Monoclinic In2SeS4 from first principles

In2SeS4 was derived from In2Se5 (C2/m) by replacing 80% of the Se by S in an ordered pattern.

How was it computed?
r2SCAN+D3(BJ): meta-GGA DFT (VASP), gave the structure
HSE06+D3(BJ): hybrid DFT (VASP), at the r2SCAN+D3(BJ) geometry
rev-vdW-DF2: plane-wave DFT (Quantum ESPRESSO), relaxed for itself

Computing times, on virtual CPUs of a shared AMD EPYC server
Method | k-points | One run
r2SCAN+D3(BJ) (VASP) | 7×7×7 | not given
rev-vdW-DF2 (Quantum ESPRESSO) | 7×7×7 | 5.3 min on 8 CPUs
r2SCAN+D4 (VASP) | 7×7×7 | not given
MS-PBEl (VASP) | 7×7×7 | not given
HSE06+D3(BJ) (VASP) | 4×4×4 | not given
One run is the wall time to compute the 7-atom cell from scratch, at fixed geometry with those k-points, plus any analysis of its bands, orbitals and charges, which differs between methods.

A machine-learned potential finds that this structure, once disturbed, distorts and gains at least 26 meV per atom. The formation energy's elemental references include the S8 molecule.

Where are the atoms?
Monoclinic, C2/m (No. 12), with a = 12.161 Å, b = 3.780 Å, c = 8.956 Å, β = 123.7°
Se 2a (0, 0, 0)
S 4i (0.1737, 0, 0.600), 4i (0.4052, 0, 0.092)
In 4i (0.6084, 0, 0.384)

In has 4 S at 2.40 to 2.57 Å; Se has 4 S at 2.58 Å.

What does the calculation predict?
Property | r2SCAN+D3(BJ) | HSE06+D3(BJ) | rev-vdW-DF2
Band gap (eV) | 1.18 | 1.80 | 0.82
Formation energy (eV/atom) | −0.465 | n/a | −0.393
Volume per atom (Å³) | 24.46 | n/a | 24.53
Harmonic-mean electron mass (m_e) | 0.328 | n/a | 0.290
Harmonic-mean hole mass (m_e) | 1.13 | n/a | 1.27

In r2SCAN+D3(BJ) the gap is indirect; the valence edge is mainly Se p and S p; the conduction edge is mainly Se p and S p.

What is known of its stability?
At 0 K, the machine-learned potential SevenNet-l3i5+D3(BJ) finds it unstable, with imaginary vibration at the zone centre (down to 212i cm⁻¹).